Relaxed structures: Ru3RhCo2Al6

Biaxial strain was applied to Ru3RhCo2Al6 in the (001) plane. Positive strain is tensile. Indices refer to the conventional cell of the ordered crystal (Cmmm). On the tetragonal axes of the simpler crystal in which Co and Rh aren't told apart, (001) is of the type {001}. The atoms and the rest of the lattice relaxed, so that the only stress is the imposed one.

Ru3RhCo2Al6 (Cmmm), -0.8% biaxial strain in the (001) plane, relaxed in r2SCAN (VASP):
{"group": "Cmmm", "cell": {"a": 5.796, "b": 17.374, "c": 2.98}, "sites": [["Al", "4e", 0.25, 0.25, 0], ["Al", "8p", 0.2435, 0.086, 0], ["Co", "4j", 0, 0.1678, 0.5], ["Rh", "2c", 0, 0.5, 0.5], ["Ru", "2d", 0, 0, 0.5], ["Ru", "4j", 0, 0.3316, 0.5]]}

Ru3RhCo2Al6 (Cmmm), -0.8% biaxial strain in the (001) plane, relaxed in PBEsol (GPAW):
{"group": "Cmmm", "cell": {"a": 5.8, "b": 17.396, "c": 2.983}, "sites": [["Al", "4e", 0.25, 0.25, 0], ["Al", "8p", 0.2436, 0.086, 0], ["Co", "4j", 0, 0.1678, 0.5], ["Rh", "2c", 0, 0.5, 0.5], ["Ru", "2d", 0, 0, 0.5], ["Ru", "4j", 0, 0.3317, 0.5]]}

Ru3RhCo2Al6 (Cmmm), +0.8% biaxial strain in the (001) plane, relaxed in r2SCAN (VASP):
{"group": "Cmmm", "cell": {"a": 5.889, "b": 17.654, "c": 2.948}, "sites": [["Al", "4e", 0.25, 0.25, 0], ["Al", "8p", 0.2436, 0.086, 0], ["Co", "4j", 0, 0.1678, 0.5], ["Rh", "2c", 0, 0.5, 0.5], ["Ru", "2d", 0, 0, 0.5], ["Ru", "4j", 0, 0.3317, 0.5]]}

Ru3RhCo2Al6 (Cmmm), +0.8% biaxial strain in the (001) plane, relaxed in PBEsol (GPAW):
{"group": "Cmmm", "cell": {"a": 5.893, "b": 17.677, "c": 2.946}, "sites": [["Al", "4e", 0.25, 0.25, 0], ["Al", "8p", 0.2437, 0.086, 0], ["Co", "4j", 0, 0.1679, 0.5], ["Rh", "2c", 0, 0.5, 0.5], ["Ru", "2d", 0, 0, 0.5], ["Ru", "4j", 0, 0.3318, 0.5]]}

Ru3RhCo2Al6 (Cmmm), +1.6% biaxial strain in the (001) plane, relaxed in r2SCAN (VASP):
{"group": "Cmmm", "cell": {"a": 5.936, "b": 17.794, "c": 2.934}, "sites": [["Al", "4e", 0.25, 0.25, 0], ["Al", "8p", 0.2437, 0.086, 0], ["Co", "4j", 0, 0.1678, 0.5], ["Rh", "2c", 0, 0.5, 0.5], ["Ru", "2d", 0, 0, 0.5], ["Ru", "4j", 0, 0.3318, 0.5]]}

Ru3RhCo2Al6 (Cmmm), +1.6% biaxial strain in the (001) plane, relaxed in PBEsol (GPAW):
{"group": "Cmmm", "cell": {"a": 5.94, "b": 17.817, "c": 2.929}, "sites": [["Al", "4e", 0.25, 0.25, 0], ["Al", "8p", 0.2437, 0.0861, 0], ["Co", "4j", 0, 0.1679, 0.5], ["Rh", "2c", 0, 0.5, 0.5], ["Ru", "2d", 0, 0, 0.5], ["Ru", "4j", 0, 0.3319, 0.5]]}

Ru3RhCo2Al6 (Cmmm), +1.6% biaxial strain in the (001) plane, other dimensions held, relaxed in r2SCAN (VASP):
{"group": "Cmmm", "cell": {"a": 5.936, "b": 17.794, "c": 2.964}, "sites": [["Al", "4e", 0.25, 0.25, 0], ["Al", "8p", 0.2438, 0.0859, 0], ["Co", "4j", 0, 0.1678, 0.5], ["Rh", "2c", 0, 0.5, 0.5], ["Ru", "2d", 0, 0, 0.5], ["Ru", "4j", 0, 0.3317, 0.5]]}

Ru3RhCo2Al6 (Cmmm), +1.6% biaxial strain in the (001) plane, other dimensions held, relaxed in PBEsol (GPAW):
{"group": "Cmmm", "cell": {"a": 5.94, "b": 17.817, "c": 2.964}, "sites": [["Al", "4e", 0.25, 0.25, 0], ["Al", "8p", 0.2439, 0.086, 0], ["Co", "4j", 0, 0.1678, 0.5], ["Rh", "2c", 0, 0.5, 0.5], ["Ru", "2d", 0, 0, 0.5], ["Ru", "4j", 0, 0.3318, 0.5]]}
